Relaxed structures: Sn4GeSi3

In Sn4GeSi3, one Ge atom in 4 was replaced by Al, P or Pb. All runs used one cell of 32 atoms, in which the atoms and the lattice relaxed.

Sn4GeSi3 (Amm2), relaxed in r2SCAN+rVV10:
{"group": "Amm2", "cell": {"a": 4.264, "b": 8.466, "c": 12.051}, "sites": [["Ge", "2a", 0, 0, 0.7497], ["Si", "2b", 0.5, 0, 0.1139], ["Si", "4e", 0.5, 0.2364, 0.0056], ["Sn", "2a", 0, 0, 0.2381], ["Sn", "2b", 0.5, 0, 0.6234], ["Sn", "4d", 0, 0.2419, 0.8819]]}

Al substituting for Ge in Sn4GeSi3 (Amm2), 1 in 4, relaxed in r2SCAN:
{"group": "Cmm2", "cell": {"a": 8.549, "b": 16.899, "c": 12.207}, "sites": [["Al", "2a", 0, 0, 0.2527], ["Ge", "2b", 0, 0.5, 0.254], ["Ge", "4e", 0, 0.2484, 0.7503], ["Si", "4c", 0.25, 0.25, 0.3866], ["Si", "4d", 0.2496, 0.5, 0.886], ["Si", "8f", 0.2475, 0.3684, 0.4952], ["Si", "8f", 0.2493, 0.3812, 0.9934], ["Sn", "2a", 0, 0, 0.7614], ["Sn", "2b", 0, 0.5, 0.7616], ["Sn", "4c", 0.25, 0.25, 0.8754], ["Sn", "4d", 0.2494, 0, 0.3785], ["Sn", "4e", 0, 0.1193, 0.1147], ["Sn", "4e", 0, 0.1286, 0.6165], ["Sn", "4e", 0, 0.2488, 0.2614], ["Sn", "4e", 0, 0.3697, 0.6201], ["Sn", "4e", 0, 0.3799, 0.1185]]}

Al substituting for Ge in Sn4GeSi3 (Amm2), 1 in 4, relaxed in PBEsol:
{"group": "Cmm2", "cell": {"a": 8.525, "b": 16.828, "c": 12.168}, "sites": [["Al", "2a", 0, 0, 0.2532], ["Ge", "2b", 0, 0.5, 0.2543], ["Ge", "4e", 0, 0.2481, 0.7505], ["Si", "4c", 0.25, 0.25, 0.3864], ["Si", "4d", 0.2496, 0.5, 0.8858], ["Si", "8f", 0.2473, 0.3684, 0.4952], ["Si", "8f", 0.2491, 0.3812, 0.9934], ["Sn", "2a", 0, 0, 0.7615], ["Sn", "2b", 0, 0.5, 0.7616], ["Sn", "4c", 0.25, 0.25, 0.8757], ["Sn", "4d", 0.2496, 0, 0.3789], ["Sn", "4e", 0, 0.1191, 0.1144], ["Sn", "4e", 0, 0.1284, 0.616], ["Sn", "4e", 0, 0.2485, 0.2613], ["Sn", "4e", 0, 0.3697, 0.6201], ["Sn", "4e", 0, 0.3798, 0.1184]]}

Al substituting for Ge in Sn4GeSi3 (Amm2), 1 in 4, relaxed in r2SCAN+rVV10:
{"group": "Cmm2", "cell": {"a": 8.519, "b": 16.835, "c": 12.167}, "sites": [["Al", "2a", 0, 0, 0.2528], ["Ge", "2b", 0, 0.5, 0.2541], ["Ge", "4e", 0, 0.2482, 0.7504], ["Si", "4c", 0.25, 0.25, 0.3865], ["Si", "4d", 0.2496, 0.5, 0.8859], ["Si", "8f", 0.2474, 0.3684, 0.4952], ["Si", "8f", 0.2492, 0.3811, 0.9934], ["Sn", "2a", 0, 0, 0.7614], ["Sn", "2b", 0, 0.5, 0.7615], ["Sn", "4c", 0.25, 0.25, 0.8754], ["Sn", "4d", 0.2495, 0, 0.3787], ["Sn", "4e", 0, 0.1194, 0.1146], ["Sn", "4e", 0, 0.1285, 0.6164], ["Sn", "4e", 0, 0.2487, 0.2613], ["Sn", "4e", 0, 0.3697, 0.6202], ["Sn", "4e", 0, 0.3798, 0.1185]]}

P substituting for Ge in Sn4GeSi3 (Amm2), 1 in 4, relaxed in r2SCAN:
{"group": "Cmm2", "cell": {"a": 8.602, "b": 16.962, "c": 12.034}, "sites": [["Ge", "2b", 0, 0.5, 0.2482], ["Ge", "4e", 0, 0.2517, 0.7508], ["P", "2a", 0, 0, 0.2509], ["Si", "4c", 0.25, 0.25, 0.3865], ["Si", "4d", 0.2495, 0.5, 0.8857], ["Si", "8f", 0.2478, 0.1319, 0.494], ["Si", "8f", 0.2499, 0.3828, 0.9952], ["Sn", "2a", 0, 0, 0.7627], ["Sn", "2b", 0, 0.5, 0.7617], ["Sn", "4c", 0.25, 0.25, 0.8778], ["Sn", "4d", 0.2491, 0.5, 0.3756], ["Sn", "4e", 0, 0.1196, 0.1188], ["Sn", "4e", 0, 0.1295, 0.619], ["Sn", "4e", 0, 0.2493, 0.2636], ["Sn", "4e", 0, 0.3722, 0.6151], ["Sn", "4e", 0, 0.3779, 0.1169]]}

P substituting for Ge in Sn4GeSi3 (Amm2), 1 in 4, relaxed in PBEsol:
{"group": "Cmm2", "cell": {"a": 8.588, "b": 16.89, "c": 11.986}, "sites": [["Ge", "2b", 0, 0.5, 0.248], ["Ge", "4e", 0, 0.2522, 0.7508], ["P", "2a", 0, 0, 0.2512], ["Si", "4c", 0.25, 0.25, 0.3865], ["Si", "4d", 0.2495, 0.5, 0.8856], ["Si", "8f", 0.2474, 0.1318, 0.4942], ["Si", "8f", 0.2499, 0.1173, 0.9953], ["Sn", "2a", 0, 0, 0.7632], ["Sn", "2b", 0, 0.5, 0.7622], ["Sn", "4c", 0.25, 0.25, 0.8779], ["Sn", "4d", 0.2497, 0.5, 0.3755], ["Sn", "4e", 0, 0.1196, 0.1188], ["Sn", "4e", 0, 0.1295, 0.6191], ["Sn", "4e", 0, 0.2493, 0.264], ["Sn", "4e", 0, 0.3727, 0.6143], ["Sn", "4e", 0, 0.3775, 0.1163]]}

P substituting for Ge in Sn4GeSi3 (Amm2), 1 in 4, relaxed in r2SCAN+rVV10:
{"group": "Cmm2", "cell": {"a": 8.572, "b": 16.904, "c": 11.979}, "sites": [["Ge", "2b", 0, 0.5, 0.2483], ["Ge", "4e", 0, 0.2519, 0.7509], ["P", "2a", 0, 0, 0.2512], ["Si", "4c", 0.25, 0.25, 0.3864], ["Si", "4d", 0.2495, 0.5, 0.8855], ["Si", "8f", 0.2477, 0.1319, 0.4939], ["Si", "8f", 0.25, 0.1172, 0.9953], ["Sn", "2a", 0, 0, 0.7625], ["Sn", "2b", 0, 0.5, 0.7616], ["Sn", "4c", 0.25, 0.25, 0.878], ["Sn", "4d", 0.2492, 0.5, 0.3757], ["Sn", "4e", 0, 0.1196, 0.119], ["Sn", "4e", 0, 0.1296, 0.6191], ["Sn", "4e", 0, 0.2493, 0.2635], ["Sn", "4e", 0, 0.3722, 0.6149], ["Sn", "4e", 0, 0.3779, 0.1168]]}

Pb substituting for Ge in Sn4GeSi3 (Amm2), 1 in 4, relaxed in r2SCAN:
{"group": "Cmm2", "cell": {"a": 8.609, "b": 17.073, "c": 12.176}, "sites": [["Ge", "2b", 0, 0.5, 0.2505], ["Ge", "4e", 0, 0.247, 0.7505], ["Pb", "2a", 0, 0, 0.2503], ["Si", "4c", 0.25, 0.25, 0.3863], ["Si", "4d", 0.2498, 0.5, 0.8857], ["Si", "8f", 0.2467, 0.367, 0.4971], ["Si", "8f", 0.2467, 0.3809, 0.9919], ["Sn", "2a", 0, 0, 0.7616], ["Sn", "2b", 0, 0.5, 0.7617], ["Sn", "4c", 0.25, 0.25, 0.8742], ["Sn", "4d", 0.2362, 0.5, 0.3852], ["Sn", "4e", 0, 0.1282, 0.6166], ["Sn", "4e", 0, 0.1286, 0.1083], ["Sn", "4e", 0, 0.251, 0.262], ["Sn", "4e", 0, 0.3685, 0.6222], ["Sn", "4e", 0, 0.3797, 0.119]]}

Pb substituting for Ge in Sn4GeSi3 (Amm2), 1 in 4, relaxed in PBEsol:
{"group": "Cmm2", "cell": {"a": 8.599, "b": 16.998, "c": 12.135}, "sites": [["Ge", "2b", 0, 0.5, 0.2511], ["Ge", "4e", 0, 0.2466, 0.7514], ["Pb", "2a", 0, 0, 0.2515], ["Si", "4c", 0.25, 0.25, 0.3858], ["Si", "4d", 0.2496, 0.5, 0.8851], ["Si", "8f", 0.2465, 0.381, 0.992], ["Si", "8f", 0.2465, 0.3668, 0.4972], ["Sn", "2a", 0, 0, 0.7615], ["Sn", "2b", 0, 0.5, 0.7614], ["Sn", "4c", 0.25, 0.25, 0.8747], ["Sn", "4d", 0.2358, 0.5, 0.3859], ["Sn", "4e", 0, 0.1282, 0.6157], ["Sn", "4e", 0, 0.1284, 0.1076], ["Sn", "4e", 0, 0.2508, 0.262], ["Sn", "4e", 0, 0.368, 0.622], ["Sn", "4e", 0, 0.3797, 0.1186]]}

Pb substituting for Ge in Sn4GeSi3 (Amm2), 1 in 4, relaxed in r2SCAN+rVV10:
{"group": "Cmm2", "cell": {"a": 8.578, "b": 17.007, "c": 12.132}, "sites": [["Ge", "2b", 0, 0.5, 0.2505], ["Ge", "4e", 0, 0.2468, 0.7505], ["Pb", "2a", 0, 0, 0.2502], ["Si", "4c", 0.25, 0.25, 0.3863], ["Si", "4d", 0.2497, 0.5, 0.8856], ["Si", "8f", 0.2465, 0.3808, 0.9919], ["Si", "8f", 0.2466, 0.367, 0.4971], ["Sn", "2a", 0, 0, 0.7617], ["Sn", "2b", 0, 0.5, 0.7617], ["Sn", "4c", 0.25, 0.25, 0.8742], ["Sn", "4d", 0.2361, 0.5, 0.3852], ["Sn", "4e", 0, 0.128, 0.6164], ["Sn", "4e", 0, 0.1287, 0.1081], ["Sn", "4e", 0, 0.2509, 0.2621], ["Sn", "4e", 0, 0.3685, 0.6224], ["Sn", "4e", 0, 0.3796, 0.1191]]}
